Relaxed structures: Ta5NbC6

One point defect at a time was put into Ta5NbC6: C vacancy (site 2 of 3); B interstitial. The perfect cell has 48 atoms. Its lattice was held, and the atoms relaxed.

Ta5NbC6 (P-3m1), relaxed in r2SCAN:
{"group": "P-3m1", "cell": {"a": 3.155, "c": 15.494}, "sites": [["C", "2c", 0, 0, 0.2503], ["C", "2d", "1/3", "2/3", 0.4168], ["C", "2d", "1/3", "2/3", 0.9149], ["Nb", "1a", 0, 0, 0], ["Ta", "1b", 0, 0, 0.5], ["Ta", "2d", "1/3", "2/3", 0.1665], ["Ta", "2d", "1/3", "2/3", 0.6661]]}

A neutral C vacancy (site 2 of 3) in Ta5NbC6 (P-3m1), 48-atom cell, relaxed in r2SCAN:
{"group": "P3m1", "cell": {"a": 6.31, "c": 15.494}, "sites": [["C", "1a", 0, 0, 0.2501], ["C", "1b", "1/3", "2/3", 0.4177], ["C", "1b", "1/3", "2/3", 0.9119], ["C", "1c", "2/3", "1/3", 0.0842], ["C", "1c", "2/3", "1/3", 0.5861], ["C", "3d", 0.0001, 0.5001, 0.2503], ["C", "3d", 0.1666, 0.3332, 0.0845], ["C", "3d", 0.1667, 0.3334, 0.5838], ["C", "3d", 0.3329, 0.1665, 0.9142], ["C", "3d", 0.3333, 0.1666, 0.4173], ["C", "3d", 0.5, 0.0001, 0.7498], ["Nb", "1a", 0, 0, 0.9996], ["Nb", "3d", 0.5021, 0.0043, 0.9986], ["Ta", "1a", 0, 0, 0.5005], ["Ta", "1b", "1/3", "2/3", 0.1664], ["Ta", "1b", "1/3", "2/3", 0.6678], ["Ta", "1c", "2/3", "1/3", 0.334], ["Ta", "1c", "2/3", "1/3", 0.832], ["Ta", "3d", 0.0024, 0.5012, 0.5014], ["Ta", "3d", 0.1665, 0.333, 0.3328], ["Ta", "3d", 0.1693, 0.3386, 0.8346], ["Ta", "3d", 0.3331, 0.1666, 0.1675], ["Ta", "3d", 0.3386, 0.1693, 0.665]]}

A neutral C vacancy (site 2 of 3) in Ta5NbC6 (P-3m1), 48-atom cell, relaxed in PBEsol:
{"group": "P3m1", "cell": {"a": 6.277, "c": 15.407}, "sites": [["C", "1a", 0, 0, 0.25], ["C", "1b", "1/3", "2/3", 0.4176], ["C", "1b", "1/3", "2/3", 0.9126], ["C", "1c", "2/3", "1/3", 0.0838], ["C", "1c", "2/3", "1/3", 0.586], ["C", "3d", 0.0001, 0.5, 0.2501], ["C", "3d", 0.1666, 0.3332, 0.084], ["C", "3d", 0.1666, 0.3332, 0.584], ["C", "3d", 0.3328, 0.1664, 0.9146], ["C", "3d", 0.3332, 0.1666, 0.4173], ["C", "3d", 0.5, 0.0001, 0.7499], ["Nb", "1a", 0, 0, 0.9993], ["Nb", "3d", 0.5017, 0.0034, 0.9988], ["Ta", "1a", 0, 0, 0.5007], ["Ta", "1b", "1/3", "2/3", 0.1664], ["Ta", "1b", "1/3", "2/3", 0.6679], ["Ta", "1c", "2/3", "1/3", 0.3337], ["Ta", "1c", "2/3", "1/3", 0.8322], ["Ta", "3d", 0.0019, 0.501, 0.5013], ["Ta", "3d", 0.1664, 0.3328, 0.3329], ["Ta", "3d", 0.1696, 0.3391, 0.8348], ["Ta", "3d", 0.3329, 0.1664, 0.1673], ["Ta", "3d", 0.3392, 0.1696, 0.6651]]}

A neutral B interstitial in Ta5NbC6 (P-3m1), 48-atom cell, relaxed in r2SCAN:
{"group": "P3m1", "cell": {"a": 6.31, "c": 15.494}, "sites": [["B", "1a", 0, 0, 0.063], ["C", "1a", 0, 0, 0.417], ["C", "1a", 0, 0, 0.9072], ["C", "1b", "1/3", "2/3", 0.0843], ["C", "1b", "1/3", "2/3", 0.5825], ["C", "1c", "2/3", "1/3", 0.2483], ["C", "1c", "2/3", "1/3", 0.746], ["C", "3d", 0.0008, 0.5004, 0.4183], ["C", "3d", 0.166, 0.332, 0.7464], ["C", "3d", 0.1716, 0.3431, 0.2541], ["C", "3d", 0.2991, 0.1495, 0.0847], ["C", "3d", 0.3313, 0.1657, 0.5818], ["C", "3d", 0.5021, 0.0042, 0.9092], ["Nb", "1c", "2/3", "1/3", 0.9955], ["Nb", "3d", 0.1789, 0.3578, 0.9903], ["Ta", "1a", 0, 0, 0.1958], ["Ta", "1a", 0, 0, 0.6632], ["Ta", "1b", "1/3", "2/3", 0.3303], ["Ta", "1b", "1/3", "2/3", 0.8284], ["Ta", "1c", "2/3", "1/3", 0.5025], ["Ta", "3d", 0, 0.5, 0.6631], ["Ta", "3d", 0.168, 0.3359, 0.4992], ["Ta", "3d", 0.3355, 0.1678, 0.8306], ["Ta", "3d", 0.3436, 0.1718, 0.3372], ["Ta", "3d", 0.5001, 0.0001, 0.1637]]}

A neutral B interstitial in Ta5NbC6 (P-3m1), 48-atom cell, relaxed in PBEsol:
{"group": "P3m1", "cell": {"a": 6.277, "c": 15.407}, "sites": [["B", "1a", 0, 0, 0.0611], ["C", "1a", 0, 0, 0.4168], ["C", "1a", 0, 0, 0.9088], ["C", "1b", "1/3", "2/3", 0.0836], ["C", "1b", "1/3", "2/3", 0.5825], ["C", "1c", "2/3", "1/3", 0.2482], ["C", "1c", "2/3", "1/3", 0.7463], ["C", "3d", 0.0006, 0.5003, 0.4182], ["C", "3d", 0.166, 0.332, 0.7467], ["C", "3d", 0.1716, 0.3433, 0.2539], ["C", "3d", 0.2993, 0.1497, 0.084], ["C", "3d", 0.3317, 0.1658, 0.5819], ["C", "3d", 0.5023, 0.0046, 0.9097], ["Nb", "1c", "2/3", "1/3", 0.9958], ["Nb", "3d", 0.1791, 0.3582, 0.9903], ["Ta", "1a", 0, 0, 0.1945], ["Ta", "1a", 0, 0, 0.6636], ["Ta", "1b", "1/3", "2/3", 0.3315], ["Ta", "1b", "1/3", "2/3", 0.8286], ["Ta", "1c", "2/3", "1/3", 0.502], ["Ta", "3d", 0, 0.5, 0.6633], ["Ta", "3d", 0.0006, 0.5003, 0.164], ["Ta", "3d", 0.1676, 0.3352, 0.4995], ["Ta", "3d", 0.3354, 0.1677, 0.8306], ["Ta", "3d", 0.3424, 0.1712, 0.3367]]}
